Relaxed structures: CaLa4Te5

In CaLa4Te5, one Te atom in 15 (next to 1 Ca and 5 La) was replaced by P or I. All runs used one cell of 30 atoms, in which the atoms and the lattice relaxed.

P substituting for Te (next to 1 Ca and 5 La) in CaLa4Te5 (I4/m), 1 in 15, relaxed in r2SCAN:
30
Lattice="0.01 -10.1912 0 -10.1913 0.01 0 5.1007 -5.1006 -9.6617" pbc="T T T"
La 2.035 -4.102 -6.702
La -4.091 -12.207 -6.47
Ca 0.011 -10.193 -6.469
La -6.09 -8.151 -6.465
La -1.992 -6.092 -6.481
Te -0.982 -13.169 -6.429
Te 2.998 -11.197 -6.433
Te -2.98 -9.182 -6.363
Te 1.018 -7.21 -6.435
Te -5.077 -5.094 -6.437
Te -8.081 -4.081 -3.298
La -7.083 -11.183 -3.181
Te 0.023 -10.194 -3.225
Te -6.083 -8.068 -3.233
La 1 -7.116 -3.192
Te -2.102 -6.097 -3.229
Ca -5.09 -5.092 -3.193
La -1 -3.06 -3.196
Te -4.083 -2.109 -3.227
La -3.056 -9.192 -2.959
Ca -0.253 -10.127 0
P -3.016 -9.173 0
La -5.887 -8.239 0
Te -9.1 -7.218 0
La -2.066 -6.367 0
Te -5.062 -5.028 0
La -8.169 -4.077 0
Te -1.036 -3.074 0
La -4.036 -1.76 0
Te -7.279 -0.973 0

P substituting for Te (next to 1 Ca and 5 La) in CaLa4Te5 (I4/m), 1 in 15, relaxed in PBEsol:
30
Lattice="0.0092 -10.0292 0 -10.0279 0.0092 0 5.0186 -5.0192 -9.5096" pbc="T T T"
La 2.002 -4.037 -6.572
La -4.024 -12.012 -6.36
Ca 0.01 -10.03 -6.363
La -5.989 -8.029 -6.357
La -1.964 -5.993 -6.366
Te -0.968 -12.959 -6.332
Te 2.949 -11.024 -6.335
Te -2.93 -9.033 -6.262
Te 1.004 -7.094 -6.337
Te -4.997 -5.014 -6.335
Te 0.021 -10.033 -3.174
Te -5.987 -7.94 -3.178
Te -2.07 -6.005 -3.175
Te -7.949 -4.013 -3.248
La -0.98 -3.02 -3.153
Te -4.015 -2.075 -3.173
La -6.973 -11.003 -3.143
La 0.985 -7.002 -3.15
Ca -5.008 -5.01 -3.147
La -3.008 -9.047 -2.938
Ca -0.247 -9.976 0
P -2.979 -9.026 0
La -5.803 -8.086 0
Te -8.949 -7.112 0
La -2.022 -6.245 0
Te -4.972 -4.939 0
La -8.037 -4.018 0
Te -1.027 -3.032 0
La -3.983 -1.752 0
Te -7.165 -0.95 0

I substituting for Te (next to 1 Ca and 5 La) in CaLa4Te5 (I4/m), 1 in 15, relaxed in r2SCAN:
30
Lattice="-0.003 -10.227 0 -10.2297 -0.003 0 5.1134 -5.112 -9.7113" pbc="T T T"
Te -1.022 -13.211 -6.479
La -4.119 -12.245 -6.464
Te 2.978 -11.247 -6.482
Ca -0.004 -10.228 -6.463
Te -2.991 -9.213 -6.498
La -6.126 -8.22 -6.466
Te 1.002 -7.241 -6.479
La -2.022 -6.106 -6.461
Te -5.134 -5.113 -6.49
La 1.993 -4.117 -6.389
La -7.139 -11.221 -3.251
La -3.123 -9.232 -3.323
Te -0.02 -10.225 -3.221
Te -6.135 -8.098 -3.232
La 0.997 -7.13 -3.248
Te -2.136 -6.135 -3.229
Ca -5.117 -5.115 -3.249
Te -8.105 -4.101 -3.213
La -1.009 -3.105 -3.245
Te -4.111 -2.129 -3.233
I -2.949 -9.215 0
La -6.183 -8.199 0
Te -9.254 -7.243 0
La -1.997 -5.995 0
Te -5.125 -5.144 0
La -8.215 -4.121 0
Te -0.997 -2.934 0
La -4.122 -2.107 0
Te -7.189 -1.033 0
Ca -10.098 -0.034 0

I substituting for Te (next to 1 Ca and 5 La) in CaLa4Te5 (I4/m), 1 in 15, relaxed in PBEsol:
30
Lattice="-0.0014 -10.0612 0 -10.0661 -0.0014 0 5.0324 -5.0299 -9.5562" pbc="T T T"
Te -1.009 -12.996 -6.373
La -4.057 -12.048 -6.365
Te 2.933 -11.065 -6.374
Ca -0.004 -10.061 -6.363
Te -2.945 -9.062 -6.384
La -6.024 -8.082 -6.367
Te 0.989 -7.124 -6.372
La -1.992 -6.005 -6.365
Te -5.05 -5.03 -6.384
La 1.964 -4.052 -6.316
La -7.026 -11.037 -3.191
Te -0.018 -10.06 -3.172
La -3.07 -9.083 -3.24
Te -6.041 -7.966 -3.183
La 0.977 -7.016 -3.191
Te -2.1 -6.035 -3.182
Ca -5.036 -5.031 -3.194
Te -7.977 -4.032 -3.172
La -0.99 -3.05 -3.19
Te -4.044 -2.094 -3.184
I -2.897 -9.062 0
La -6.049 -8.074 0
Te -9.085 -7.125 0
La -1.971 -5.929 0
Te -5.039 -5.047 0
La -8.08 -4.055 0
Te -0.986 -2.902 0
La -4.055 -2.041 0
Te -7.084 -1.017 0
Ca -9.956 -0.028 0
